Trigonal RbHgBiCl6 from first principles

RbHgBiCl6 was built from RbHgBiBr6 (P312) by replacing Br by Cl.

How was it computed?
Our DFT code relaxed the cell in r2SCAN, with our DFT code's soft PAW datasets, plane waves to 500 eV, Gaussian smearing of 0.02 eV. That geometry also served for the hybrid HSE06 (VASP). A copy was also relaxed with PBEsol (our DFT code).

Computing times, on virtual CPUs of a shared AMD EPYC server
Method | k-points | One run
r2SCAN (our DFT code) | 4×4×3 | 41 s on 1 CPU
PBEsol (our DFT code) | 4×4×3 | 23 s on 1 CPU
LAK (VASP) | 4×4×3 | not given
MS-PBEl (VASP) | 4×4×3 | not given
r2SCANh (VASP) | 2×2×2 | not given
HSE06 (VASP) | 2×2×2 | not given
HSE06+BSE (VASP) | 4×4×3 | not given
One run is the wall time to compute the 9-atom cell from scratch, at fixed geometry with those k-points, plus any analysis of its bands, orbitals and charges, which differs between methods. The time of a method with +BSE in its name includes its semilocal bands and screening, but not the run whose gap it borrows.

Spin-orbit coupling is left out of the properties listed below, though the crystal holds Bi and Hg.

Where are the atoms?
{"space_group": "P312 (No. 149)", "abc_angstrom": [7.044, 7.044, 7.15], "angles": [90, 90, 120], "sites": [["Cl", "6l", 0.6295, 0.0041, 0.2831], ["Rb", "1a", 0, 0, 0], ["Hg", "1f", 0.6667, 0.3333, 0.5], ["Bi", "1d", 0.3333, 0.6667, 0.5]]}

Rb has 6 Cl at 3.31 Å; Hg has 6 Cl at 2.69 Å; Bi has 6 Cl at 2.73 Å.

What does the calculation predict?
Property | r2SCAN | HSE06 | PBEsol
Band gap (eV) | 3.35 | 4.07 | 2.99
Formation energy (eV/atom) | −1.297 | n/a | −1.157
Volume per atom (Å³) | 34.14 | n/a | 33.47
Bulk modulus (GPa) | n/a | n/a | 13
Harmonic-mean electron mass (m_e) | 1.125 | n/a | 1.010
Long-wavelength refractive index | 1.74 | n/a | 1.81

In r2SCAN the gap is indirect; the valence edge is mainly Cl p; the conduction edge is mainly Hg s and Cl p. MS-PBEl in the program VASP disagrees on the harmonic-mean electron mass, giving 1.498 m_e. Excitons were added by the Bethe-Salpeter equation (HSE06+BSE, in VASP), on r2SCAN bands moved rigidly to the gap of HSE06. In tests, such excitons' binding energies lay 10 to 90% above those of published calculations. The ions are held still. In a polar crystal their screening weakens the real binding, at times severalfold if it is well under 1 eV. The equation's k-mesh and limited bands can put its refractive index 5% off, or 10% near the absorption edge. HSE06's gap is often 1 to 3 eV too narrow in a wide-gap crystal, and about 1 eV in a thin film, which puts the excitons too low by as much, and an index up to 15% too high. In HSE06+BSE, the lowest direct exciton's binding energy is 1.44 eV, the lowest bright exciton's energy is 2.85 eV and the mean refractive index at 589 nm is 2.06. The binding energy counts from the smallest direct gap, and that exciton is bright.

What is known of its stability?
At 0 K, r2SCAN finds no imaginary vibration at the zone centre, though the machine-learned potential MACE-MPA-0 finds a vibration that is very soft or unstable.